Relaxed structures: CeCoGe3

Films of CeCoGe3 with (100) faces were cut to different thicknesses. Each has the bulk's composition, and bare surfaces. The in-plane lattice was held at the bulk's, and all atoms relaxed.

CeCoGe3 (I4mm), relaxed in PBEsol:
{"group": "I4mm", "cell": {"a": 4.254, "c": 9.633}, "sites": [["Ce", "2a", 0, 0, 0.9995], ["Co", "2a", 0, 0, 0.6707], ["Ge", "2a", 0, 0, 0.4369], ["Ge", "4b", 0, 0.5, 0.2615]]}

The (100) surface of CeCoGe3 (I4mm), 4.3 Å film, relaxed in PBEsol:
10
Lattice="9.6328 0 0 0 4.2535 0 0 0 15.1267" pbc="T T F"
Ge 7.334 0 6.137
Ge 8.898 2.127 6.324
Ge 2.612 0 6.496
Ce 4.934 2.127 6.824
Co 1.557 2.127 6.869
Ce 0.118 0 8.303
Co 6.373 0 8.258
Ge 7.428 2.127 8.631
Ge 4.082 0 8.803
Ge 2.517 2.127 8.989

The (100) surface of CeCoGe3 (I4mm), 4.3 Å film, relaxed in r2SCAN:
10
Lattice="9.6904 0 0 0 4.2869 0 0 0 15.1267" pbc="T T F"
Ge 7.395 0 6.143
Ge 8.962 2.143 6.342
Ge 2.605 0 6.479
Ce 4.948 2.143 6.789
Co 1.576 2.143 6.866
Ce 0.103 0 8.337
Co 6.421 0 8.26
Ge 7.451 2.143 8.648
Ge 4.117 0 8.785
Ge 2.55 2.143 8.984

The (100) surface of CeCoGe3 (I4mm), 6.4 Å film, spin-polarized, relaxed in PBEsol:
15
Lattice="9.6328 0 0 0 4.2535 0 0 0 17.2535" pbc="T T F"
Ge 2.478 0 6.392
Ge 7.308 0 6.413
Ge 8.945 2.127 6.389
Co 1.577 2.127 6.657
Ce 4.87 2.127 6.674
Ce 0.074 0 8.627
Ge 4.235 0 8.627
Co 6.498 0 8.627
Ge 2.587 2.127 8.627
Ge 7.44 2.127 8.627
Co 1.577 2.127 10.597
Ce 4.87 2.127 10.579
Ge 7.308 0 10.841
Ge 2.478 0 10.862
Ge 8.945 2.127 10.864

The (100) surface of CeCoGe3 (I4mm), 8.5 Å film, spin-polarized, relaxed in PBEsol:
20
Lattice="9.6328 0 0 0 4.2535 0 0 0 19.3802" pbc="T T F"
Ge 2.481 0 6.434
Ge 7.285 0 6.351
Ge 8.93 2.127 6.366
Co 1.553 2.127 6.734
Ce 4.827 2.127 6.703
Ce 0.067 0 8.558
Co 6.493 0 8.593
Ge 7.396 2.127 8.559
Ge 4.246 0 8.658
Ge 2.576 2.127 8.71
Ge 7.393 0 10.67
Ge 9.062 2.127 10.722
Ge 2.58 0 10.821
Co 1.676 2.127 10.787
Ce 4.883 2.127 10.822
Co 6.37 0 12.646
Ce 0.011 0 12.677
Ge 7.298 2.127 12.946
Ge 4.113 0 13.014
Ge 2.469 2.127 13.029

The (100) surface of CeCoGe3 (I4mm), 10.6 Å film, relaxed in PBEsol:
25
Lattice="9.6328 0 0 0 4.2535 0 0 0 21.507" pbc="T T F"
Ge 2.461 0 6.392
Ge 7.264 0 6.399
Ge 8.933 2.127 6.371
Co 1.55 2.127 6.694
Ce 4.811 2.127 6.697
Ce 0.043 0 8.586
Ge 4.232 0 8.621
Ge 7.392 2.127 8.581
Co 6.49 0 8.651
Ge 2.564 2.127 8.669
Ge 2.548 0 10.753
Ge 7.386 0 10.753
Co 1.671 2.127 10.753
Ce 4.895 2.127 10.753
Ge 9.067 2.127 10.753
Ge 2.564 2.127 12.838
Ce 0.043 0 12.921
Ge 4.232 0 12.886
Co 6.49 0 12.856
Ge 7.392 2.127 12.926
Co 1.55 2.127 14.813
Ce 4.811 2.127 14.81
Ge 2.461 0 15.115
Ge 7.264 0 15.108
Ge 8.933 2.127 15.136

The (100) surface of CeCoGe3 (I4mm), 10.6 Å film, relaxed in r2SCAN:
25
Lattice="9.6904 0 0 0 4.2869 0 0 0 21.507" pbc="T T F"
Ge 2.45 0 6.347
Ge 8.999 2.143 6.339
Ge 7.332 0 6.37
Co 1.564 2.143 6.675
Ce 4.817 2.143 6.662
Ce 0.03 0 8.57
Ge 4.268 0 8.601
Co 6.537 0 8.637
Ge 7.435 2.143 8.559
Ge 2.574 2.143 8.655
Ge 2.567 0 10.753
Ge 7.432 0 10.753
Co 1.69 2.143 10.753
Ce 4.912 2.143 10.753
Ge 9.13 2.143 10.753
Ce 0.03 0 12.937
Ge 4.268 0 12.906
Co 6.537 0 12.87
Ge 2.574 2.143 12.852
Ge 7.435 2.143 12.948
Co 1.564 2.143 14.832
Ce 4.817 2.143 14.845
Ge 7.332 0 15.137
Ge 2.45 0 15.16
Ge 8.999 2.143 15.168
